MnCoGeO4 (C2/m)

The starting structure is that of Co2SiO4 (Imma), with the Co on one of its sites replaced by Mn, and Si replaced by Ge.

Method
VASP relaxed the atoms and the lattice in PBE+U, with PBE PAW potentials (O, Mn_pv, Co, Ge_d), a 520 eV cutoff, Gaussian smearing of 0.05 eV, U = 3.9 eV on Mn d, U = 3.32 eV on Co d and 5×5×5 k-points along the computed cell's own vectors. r2SCAN was run once at that geometry, with no U, from the same starting spins. The spins are collinear and spin–orbit coupling is left out, so no moment has an orbital part. An atom's moment is the part within a sphere round it, so the atoms' moments needn't add up to the cell's. In a test, such moments on V to Ni lay typically 0.2 to 0.4 μB from measured ordered moments. In a test, a search of spin orders like the one below ended with antiparallel spins for three in four known antiferromagnets, and with parallel ones for seven in eight ferromagnets.

Computing times, on virtual CPUs of a shared server
Method | k-points | Work | Runs | Total CPU time
PBE+U (VASP) | 5×5×5 | 1 cell of 28 atoms, relaxed | 8 | 35 h
r2SCAN (VASP) | 5×5×5 | 1 cell of 28 atoms, fixed geometry | 1 | 4.7 h
A total includes any relaxation, mostly from another method's geometry, and further runs for band edges, spin states, other properties or references, whose cells and meshes can differ.

The relaxed crystal lies within 0.1 Å of the higher symmetry Imma. In a test of crystals so near a higher symmetry, about one in twenty had stopped over 1 meV per atom short of its minimum. The PBE+U formation energy is against the pure elements, each relaxed by the same method but with no U on Mn or Co. It includes the fitted corrections of Wang et al. (2021) that the Materials Project uses: −0.687 eV for each O, −1.668 eV for each Mn and −1.638 eV for each Co. In a test on known compounds, such values lay typically 0.05 eV per atom from measured enthalpies, and over 0.18 in one case of ten. It doesn't show whether the crystal is stable against other compounds.

Structure
The crystal is monoclinic (C2/m). Its 28-atom cell in POSCAR format:
MnCoGeO4
1.0
-2.9773 6.1063 4.3483
2.9831 -6.1063 4.3523
2.9773 6.1063 -4.3483
O Mn Co Ge
16 4 4 4
Direct
0.8694 0.74 0.6241
0.13 0.7592 0.8734
0.6142 0.2408 0.8709
0.3841 0.26 0.6295
0.1306 0.26 0.3759
0.87 0.2408 0.1266
0.3858 0.7592 0.1291
0.6159 0.74 0.3705
0.7451 0.7516 0.9942
0.2549 0.2484 0.0058
0.2574 0.7516 0.5066
0.7426 0.2484 0.4934
0.9601 0.2099 0.7499
0.0399 0.7901 0.2501
0.4798 0.731 0.7512
0.5202 0.269 0.2488
0.8766 0.5 0.8766
0.1234 0 0.6234
0.1234 0.5 0.1234
0.8766 0 0.3766
0.2774 0.029 0.2516
0.7226 0.971 0.7484
0 0 0
0.5 0 0.5
0.497 0.3771 0.1184
0.503 0.6229 0.8816
0.7587 0.3771 0.3801
0.2413 0.6229 0.6199

Spin moments in μB, in the same order of atoms:
PBE+U: −0.02 0.01 0.01 −0.02 −0.02 0.01 0.01 −0.02 −0.02 −0.02 −0.02 −0.02 0.05 0.05 0.02 0.02 4.59 −4.58 4.59 −4.58 2.72 2.72 −2.72 −2.72 0.00 0.00 0.00 0.00
r2SCAN: −0.03 0.01 0.01 −0.03 −0.03 0.01 0.01 −0.03 −0.03 −0.03 −0.03 −0.03 0.06 0.06 0.02 0.02 4.48 −4.47 4.48 −4.47 2.68 2.68 −2.68 −2.68 0.00 0.00 0.00 0.00

Results
Net spin moment of the 28-atom cell: PBE+U gives 0.00 μB, r2SCAN gives 0.02 μB
Formation energy: PBE+U gives −1.875 eV/atom
Volume: PBE+U gives 11.31 Å³ per atom

In PBE+U the state given has antiparallel spins that cancel, and a gap at the computed k-points. Its spins started with sizes of 5 μB on Mn and 4 μB on Co. The crystal was first relaxed from a start with parallel spins, and two other patterns of signs were then tried at that geometry. The lower lay 72 meV per atom of Co or Mn below the first state, so it was relaxed in its turn and is the one given. The first had parallel spins, with a net moment of 32.00 μB for this cell. An order that wasn't tried may lie lower. The relaxation kept the symmetry of the atoms and their starting spins. Any distortions of under 0.02 Å were then averaged out. The crystal started in the space group Imma and ended in C2/m. That change may belong to this one state at 0 K, and need not be seen in a sample.